PbSi3C2Ge2 (Amm2)

PbSi3C2Ge2 was derived from SnSi3C2Ge2 (Amm2; itself made from SiC by substitution) by replacing Sn by Pb.

How was it computed?
Structure relaxed by PBEsol in the program VASP. Relaxed separately: the machine-learned potential PET-OMat-S.

Computing times, on virtual CPUs of a shared server
Method | k-points | One run
PBEsol (VASP) | 9×6×6 | not given
MS2 (GPAW) | 9×6×6 | 6.3 min on 4 CPUs
PET-OMat-S | n/a | under 1 s on 1 CPU
One run is the wall time to compute the 8-atom cell from scratch, at fixed geometry with those k-points, plus any analysis of its bands, orbitals and charges, which differs between methods.

A machine-learned potential finds that this structure, once disturbed, distorts and gains at least 63 meV per atom. The density of states is a broadened average over interpolated bands, and can be 20% or more from the value at the Fermi level itself. The formation energy's elemental references include diamond-cubic C.

What does the calculation predict?
Method | Formation energy (eV/atom) | Volume per atom (Å³) | Density of states at E_F (states/eV per atom)
PBEsol | 0.482 | 16.99 | 0.25
PET-OMat-S | 0.504 | 17.91 | n/a

It has no band gap in PBEsol. The tight-binding model GFN1-xTB has no result, as it relaxes the crystal to another structure.

What is known of its stability?
At 0 K, PET-OMat-S finds it unstable against strain. In PBEsol it is unstable against its elements.

Where are the atoms?
data_PbSi3C2Ge2
_symmetry_space_group_name_H-M 'Amm2'
_symmetry_Int_Tables_number 38
_cell_length_a 3.815
_cell_length_b 6.448
_cell_length_c 11.047
_cell_angle_alpha 90
_cell_angle_beta 90
_cell_angle_gamma 90
loop_
_atom_site_label
_atom_site_fract_x
_atom_site_fract_y
_atom_site_fract_z
C1 0.5 0 0.5116
C2 0.5 0 0.0071
Si1 0.5 0.2515 0.1002
Si2 0 0 0.9332
Ge1 0 0.3036 0.226
Pb1 0 0 0.3956